Relaxed structures: MnNi2CuN

In MnNi2CuN, a fraction x of the Mn atoms was replaced by Fe. Every composition used one cell of 10 atoms with 2 of these sites, and the atoms and the lattice relaxed.

MnNi2CuN (P4/mmm), spin-polarized, not the ground state, relaxed in r2SCAN+rVV10:
{"group": "P4/mmm", "cell": {"a": 3.726, "c": 3.848}, "sites": [["Cu", "1c", 0.5, 0.5, 0], ["Mn", "1a", 0, 0, 0], ["N", "1b", 0, 0, 0.5], ["Ni", "2e", 0, 0.5, 0.5]]}

MnFeNi4Cu2N2 (I4/mmm), spin-polarized, not the ground state, relaxed in PBEsol:
{"group": "I4/mmm", "cell": {"a": 5.256, "c": 7.408}, "sites": [["Cu", "4c", 0, 0.5, 0], ["Fe", "2a", 0, 0, 0], ["Mn", "2b", 0, 0, 0.5], ["N", "4e", 0, 0, 0.249], ["Ni", "8f", 0.25, 0.25, 0.25]]}

MnFeNi4Cu2N2 (I4/mmm), spin-polarized, not the ground state, relaxed in r2SCAN+rVV10:
{"group": "I4/mmm", "cell": {"a": 5.253, "c": 7.628}, "sites": [["Cu", "4c", 0, 0.5, 0], ["Fe", "2a", 0, 0, 0], ["Mn", "2b", 0, 0, 0.5], ["N", "4e", 0, 0, 0.2475], ["Ni", "8f", 0.25, 0.25, 0.25]]}

MnFeNi4Cu2N2 (I4/mmm), spin-polarized, not the ground state, relaxed in HSE06 (doubtful):
{"group": "I4/mmm", "cell": {"a": 5.385, "c": 7.718}, "sites": [["Cu", "4c", 0, 0.5, 0], ["Fe", "2a", 0, 0, 0], ["Mn", "2b", 0, 0, 0.5], ["N", "4e", 0, 0, 0.2461], ["Ni", "8f", 0.25, 0.25, 0.25]]}

FeNi2CuN (P4/mmm), spin-polarized, relaxed in r2SCAN:
{"group": "P4/mmm", "cell": {"a": 3.735, "c": 3.747}, "sites": [["Cu", "1c", 0.5, 0.5, 0], ["Fe", "1a", 0, 0, 0], ["N", "1b", 0, 0, 0.5], ["Ni", "2e", 0, 0.5, 0.5]]}

FeNi2CuN (P4/mmm), spin-polarized, relaxed in PBEsol:
{"group": "P4/mmm", "cell": {"a": 3.711, "c": 3.691}, "sites": [["Cu", "1c", 0.5, 0.5, 0], ["Fe", "1a", 0, 0, 0], ["N", "1b", 0, 0, 0.5], ["Ni", "2e", 0, 0.5, 0.5]]}

FeNi2CuN (P4/mmm), spin-polarized, relaxed in r2SCAN+rVV10:
{"group": "P4/mmm", "cell": {"a": 3.706, "c": 3.78}, "sites": [["Cu", "1c", 0.5, 0.5, 0], ["Fe", "1a", 0, 0, 0], ["N", "1b", 0, 0, 0.5], ["Ni", "2e", 0, 0.5, 0.5]]}

FeNi2CuN (P4/mmm), spin-polarized, relaxed in HSE06 (doubtful):
{"group": "P4/mmm", "cell": {"a": 3.799, "c": 3.828}, "sites": [["Cu", "1c", 0.5, 0.5, 0], ["Fe", "1a", 0, 0, 0], ["N", "1b", 0, 0, 0.5], ["Ni", "2e", 0, 0.5, 0.5]]}
